Relaxed structures: KLaSSe

In KLaSSe, a fraction x of the Se atoms was replaced by Te. Every composition used one cell of 12 atoms with 3 of these sites, and the atoms and the lattice relaxed.

KLaSSe (started in R3m), relaxed in N12 (VASP):
{"group": "Cm", "cell": {"a": 7.481, "b": 4.319, "c": 7.823, "beta": 108.59}, "sites": [["K", "2a", 0.4999, 0.5, 0.9993], ["La", "2a", 0.0052, 0.5, 0.5159], ["S", "2a", 0.237, 0, 0.7112], ["Se", "2a", 0.2644, 0.5, 0.2932]]}

K3La3S3TeSe2 (Cm), relaxed in PBEsol (our DFT code):
{"group": "Cm", "cell": {"a": 7.539, "b": 13.055, "c": 7.897, "beta": 108.59}, "sites": [["K", "2a", 0.3482, 0, 0.9958], ["K", "4b", 0.3234, 0.3245, 0.9971], ["La", "2a", 0.3351, 0.5, 0.525], ["La", "4b", 0.3436, 0.1701, 0.5199], ["S", "2a", 0.0665, 0.5, 0.7117], ["S", "4b", 0.0731, 0.1653, 0.712], ["Se", "4b", 0.1004, 0.3339, 0.2994], ["Te", "2a", 0.0885, 0, 0.2693]]}

K3La3S3TeSe2 (Cm), relaxed in N12 (VASP):
{"group": "Cm", "cell": {"a": 7.553, "b": 13.079, "c": 7.937, "beta": 108.52}, "sites": [["K", "2a", 0.3192, 0, 0.0054], ["K", "4b", 0.3433, 0.3248, 0.0035], ["La", "2a", 0.3319, 0.5, 0.4753], ["La", "4b", 0.3227, 0.1702, 0.4794], ["S", "2a", 0.1004, 0, 0.2902], ["S", "4b", 0.0944, 0.3345, 0.2899], ["Se", "4b", 0.0656, 0.1662, 0.6983], ["Te", "2a", 0.0771, 0.5, 0.7283]]}

K3La3S3Te2Se (Cm), relaxed in PBEsol (our DFT code):
{"group": "Cm", "cell": {"a": 7.603, "b": 13.164, "c": 8.003, "beta": 108.47}, "sites": [["K", "2a", 0.315, 0, 0.9941], ["K", "4b", 0.3375, 0.3409, 0.9913], ["La", "2a", 0.3486, 0.5, 0.5239], ["La", "4b", 0.34, 0.1633, 0.5296], ["S", "2a", 0.0754, 0.5, 0.7113], ["S", "4b", 0.0686, 0.1677, 0.7117], ["Se", "2a", 0.1043, 0, 0.3082], ["Te", "4b", 0.092, 0.3325, 0.2778]]}

K3La3S3Te2Se (Cm), relaxed in N12 (VASP):
{"group": "Cm", "cell": {"a": 7.617, "b": 13.189, "c": 8.049, "beta": 108.39}, "sites": [["K", "2a", 0.3515, 0, 0.0063], ["K", "4b", 0.3296, 0.3407, 0.0097], ["La", "2a", 0.3179, 0.5, 0.4764], ["La", "4b", 0.3266, 0.1631, 0.4698], ["S", "2a", 0.0921, 0, 0.2904], ["S", "4b", 0.0986, 0.3327, 0.2901], ["Se", "2a", 0.0615, 0.5, 0.6895], ["Te", "4b", 0.0739, 0.1676, 0.7198]]}

KLaSTe (R3m), relaxed in N12 (VASP):
{"group": "R3m", "cell": {"a": 4.428, "c": 23.245}, "sites": [["K", "3a", 0, 0, 0.9959], ["La", "3a", 0, 0, 0.5114], ["S", "3a", 0, 0, 0.2367], ["Te", "3a", 0, 0, 0.7628]]}
